Relaxed structures: Mo3S4SeTe

Hydrostatic pressure was applied to Mo3S4SeTe. The atoms and the lattice relaxed at each pressure.

Mo3S4SeTe (Cm), relaxed in rVV10 (our DFT code):
{"group": "Cm", "cell": {"a": 13.135, "b": 3.305, "c": 10.077, "beta": 122.93}, "sites": [["Mo", "2a", 0.1689, 0.5, 0.3397], ["Mo", "2a", 0.337, 0, 0.6637], ["Mo", "2a", 0.4992, 0.5, 0.9954], ["S", "2a", 0.1762, 0.5, 0.5857], ["S", "2a", 0.2138, 0, 0.2014], ["S", "2a", 0.3383, 0, 0.905], ["S", "2a", 0.3881, 0.5, 0.5297], ["Se", "2a", 0.0684, 0.5, 0.8629], ["Te", "2a", 0.4741, 0.5, 0.2504]]}

Mo3S4SeTe (Cm), relaxed in LDA (CP2K):
{"group": "Cm", "cell": {"a": 12.767, "b": 3.22, "c": 9.811, "beta": 122.89}, "sites": [["Mo", "2a", 0.0008, 0, 0.0046], ["Mo", "2a", 0.1629, 0.5, 0.3364], ["Mo", "2a", 0.331, 0, 0.6604], ["S", "2a", 0.1103, 0, 0.4709], ["S", "2a", 0.1632, 0.5, 0.0949], ["S", "2a", 0.2846, 0.5, 0.7985], ["S", "2a", 0.325, 0, 0.4138], ["Se", "2a", 0.43, 0, 0.1371], ["Te", "2a", 0.0282, 0, 0.7494]]}

Mo3S4SeTe (Cm), at 2 GPa, relaxed in r2SCAN+D3(BJ) (our DFT code):
{"group": "Cm", "cell": {"a": 12.675, "b": 3.235, "c": 9.8, "beta": 122.31}, "sites": [["Mo", "2a", 0.1693, 0.5, 0.3395], ["Mo", "2a", 0.3367, 0, 0.6642], ["Mo", "2a", 0.4992, 0.5, 0.9952], ["S", "2a", 0.1734, 0.5, 0.5861], ["S", "2a", 0.2162, 0, 0.1999], ["S", "2a", 0.3359, 0, 0.9066], ["S", "2a", 0.3907, 0.5, 0.5297], ["Se", "2a", 0.0699, 0.5, 0.8617], ["Te", "2a", 0.4727, 0.5, 0.2512]]}

Mo3S4SeTe (Cm), at 2 GPa, relaxed in rVV10 (our DFT code):
{"group": "Cm", "cell": {"a": 12.772, "b": 3.285, "c": 9.915, "beta": 122.06}, "sites": [["Mo", "2a", 0.1693, 0.5, 0.3396], ["Mo", "2a", 0.3367, 0, 0.6641], ["Mo", "2a", 0.4991, 0.5, 0.995], ["S", "2a", 0.1726, 0.5, 0.5863], ["S", "2a", 0.2165, 0, 0.1997], ["S", "2a", 0.3352, 0, 0.9066], ["S", "2a", 0.3916, 0.5, 0.5298], ["Se", "2a", 0.0716, 0.5, 0.8613], ["Te", "2a", 0.4713, 0.5, 0.2515]]}

Mo3S4SeTe (Cm), at 2 GPa, relaxed in LDA (CP2K):
{"group": "Cm", "cell": {"a": 12.428, "b": 3.205, "c": 9.663, "beta": 122.02}, "sites": [["Mo", "2a", 0.0009, 0, 0.0051], ["Mo", "2a", 0.1631, 0.5, 0.336], ["Mo", "2a", 0.3305, 0, 0.6603], ["S", "2a", 0.1068, 0, 0.4707], ["S", "2a", 0.1662, 0.5, 0.0933], ["S", "2a", 0.2821, 0.5, 0.8003], ["S", "2a", 0.3286, 0, 0.4132], ["Se", "2a", 0.4269, 0, 0.1388], ["Te", "2a", 0.0308, 0, 0.7483]]}

Mo3S4SeTe (Cm), at 4 GPa, relaxed in r2SCAN+D3(BJ) (our DFT code):
{"group": "Cm", "cell": {"a": 12.425, "b": 3.219, "c": 9.681, "beta": 121.68}, "sites": [["Mo", "2a", 0.1696, 0.5, 0.3394], ["Mo", "2a", 0.3364, 0, 0.6644], ["Mo", "2a", 0.4991, 0.5, 0.9949], ["S", "2a", 0.1707, 0.5, 0.5866], ["S", "2a", 0.2181, 0, 0.1984], ["S", "2a", 0.3337, 0, 0.908], ["S", "2a", 0.3932, 0.5, 0.5297], ["Se", "2a", 0.0721, 0.5, 0.8604], ["Te", "2a", 0.4709, 0.5, 0.2522]]}

Mo3S4SeTe (Cm), at 4 GPa, relaxed in rVV10 (our DFT code):
{"group": "Cm", "cell": {"a": 12.536, "b": 3.267, "c": 9.799, "beta": 121.52}, "sites": [["Mo", "2a", 0.001, 0, 0.0053], ["Mo", "2a", 0.1636, 0.5, 0.3356], ["Mo", "2a", 0.3303, 0, 0.6604], ["S", "2a", 0.106, 0, 0.4701], ["S", "2a", 0.167, 0.5, 0.0921], ["S", "2a", 0.2816, 0.5, 0.8017], ["S", "2a", 0.33, 0, 0.4133], ["Se", "2a", 0.4263, 0, 0.1399], ["Te", "2a", 0.0303, 0, 0.7476]]}

Mo3S4SeTe (Cm), at 4 GPa, relaxed in LDA (CP2K):
{"group": "Cm", "cell": {"a": 12.209, "b": 3.191, "c": 9.559, "beta": 121.46}, "sites": [["Mo", "2a", 0.1699, 0.5, 0.3397], ["Mo", "2a", 0.3366, 0, 0.6643], ["Mo", "2a", 0.499, 0.5, 0.9945], ["S", "2a", 0.1689, 0.5, 0.5872], ["S", "2a", 0.2196, 0, 0.1983], ["S", "2a", 0.3317, 0, 0.908], ["S", "2a", 0.3955, 0.5, 0.5295], ["Se", "2a", 0.0751, 0.5, 0.8599], ["Te", "2a", 0.4677, 0.5, 0.2525]]}

Mo3S4SeTe (Cm), at 6 GPa, relaxed in r2SCAN+D3(BJ) (our DFT code):
{"group": "Cm", "cell": {"a": 12.241, "b": 3.204, "c": 9.589, "beta": 121.25}, "sites": [["Mo", "2a", 0.17, 0.5, 0.3394], ["Mo", "2a", 0.3362, 0, 0.6647], ["Mo", "2a", 0.4991, 0.5, 0.9947], ["S", "2a", 0.1686, 0.5, 0.5869], ["S", "2a", 0.2196, 0, 0.1973], ["S", "2a", 0.332, 0, 0.9091], ["S", "2a", 0.3951, 0.5, 0.5298], ["Se", "2a", 0.0738, 0.5, 0.8594], ["Te", "2a", 0.4696, 0.5, 0.2529]]}

Mo3S4SeTe (Cm), at 6 GPa, relaxed in rVV10 (our DFT code):
{"group": "Cm", "cell": {"a": 12.36, "b": 3.25, "c": 9.707, "beta": 121.14}, "sites": [["Mo", "2a", 0.17, 0.5, 0.3395], ["Mo", "2a", 0.3362, 0, 0.6647], ["Mo", "2a", 0.499, 0.5, 0.9945], ["S", "2a", 0.168, 0.5, 0.587], ["S", "2a", 0.2198, 0, 0.1972], ["S", "2a", 0.3314, 0, 0.9089], ["S", "2a", 0.3958, 0.5, 0.53], ["Se", "2a", 0.0752, 0.5, 0.8591], ["Te", "2a", 0.4686, 0.5, 0.253]]}

Mo3S4SeTe (Cm), at 6 GPa, relaxed in LDA (CP2K):
{"group": "Cm", "cell": {"a": 12.046, "b": 3.177, "c": 9.476, "beta": 121.07}, "sites": [["Mo", "2a", 0.1703, 0.5, 0.3397], ["Mo", "2a", 0.3363, 0, 0.6646], ["Mo", "2a", 0.4989, 0.5, 0.9942], ["S", "2a", 0.1669, 0.5, 0.5875], ["S", "2a", 0.2209, 0, 0.1971], ["S", "2a", 0.3301, 0, 0.9091], ["S", "2a", 0.3973, 0.5, 0.5298], ["Se", "2a", 0.0766, 0.5, 0.8589], ["Te", "2a", 0.4667, 0.5, 0.2532]]}
